Relaxed structures: MgAl2

Films of MgAl2 with (100) faces were cut to different thicknesses. Each has the bulk's composition, and bare surfaces. The in-plane lattice was held at the bulk's, and all atoms relaxed.

The (100) surface of MgAl2 (Cmcm), 4.2 Å film, relaxed in PBE (VASP):
12
Lattice="12.6028 0 0 0 4.1663 0 0 0 15.0789" pbc="T T F"
Mg 5.017 1.042 6.023
Mg 7.586 3.125 6.023
Al 9.706 1.042 6.6
Al 2.897 3.125 6.6
Al 0.98 1.042 6.926
Al 11.623 3.125 6.926
Al 7.281 1.042 8.153
Al 5.322 3.125 8.153
Al 3.404 1.042 8.479
Al 9.199 3.125 8.479
Mg 11.319 1.042 9.056
Mg 1.284 3.125 9.056

The (100) surface of MgAl2 (Cmcm), 6.2 Å film, relaxed in PBE (VASP):
18
Lattice="12.6028 0 0 0 4.1663 0 0 0 17.1579" pbc="T T F"
Al 1.136 1.042 6.434
Mg 5.103 1.042 6.38
Mg 7.5 3.125 6.38
Al 11.466 3.125 6.434
Al 9.574 1.042 6.488
Al 3.028 3.125 6.488
Al 3.123 1.042 8.579
Al 7.391 1.042 8.579
Mg 11.56 1.042 8.579
Mg 1.043 3.125 8.579
Al 5.212 3.125 8.579
Al 9.48 3.125 8.579
Al 1.136 1.042 10.724
Al 9.574 1.042 10.67
Al 3.028 3.125 10.67
Al 11.466 3.125 10.724
Mg 5.103 1.042 10.777
Mg 7.5 3.125 10.777

The (100) surface of MgAl2 (Cmcm), 8.3 Å film, relaxed in PBE (VASP):
24
Lattice="12.6028 0 0 0 4.1663 0 0 0 19.2368" pbc="T T F"
Mg 5.067 1.042 6.151
Mg 7.536 3.125 6.151
Al 9.625 1.042 6.49
Al 2.978 3.125 6.49
Al 1.059 1.042 6.582
Al 11.543 3.125 6.582
Al 7.39 1.042 8.317
Al 5.213 3.125 8.317
Al 3.158 1.042 8.512
Al 9.445 3.125 8.512
Mg 11.532 1.042 8.74
Mg 1.071 3.125 8.74
Mg 5.231 1.042 10.497
Mg 7.372 3.125 10.497
Al 9.46 1.042 10.725
Al 3.143 3.125 10.725
Al 1.088 1.042 10.92
Al 11.514 3.125 10.92
Al 3.324 1.042 12.747
Al 7.361 1.042 12.655
Al 5.242 3.125 12.655
Al 9.279 3.125 12.747
Mg 11.368 1.042 13.086
Mg 1.235 3.125 13.086
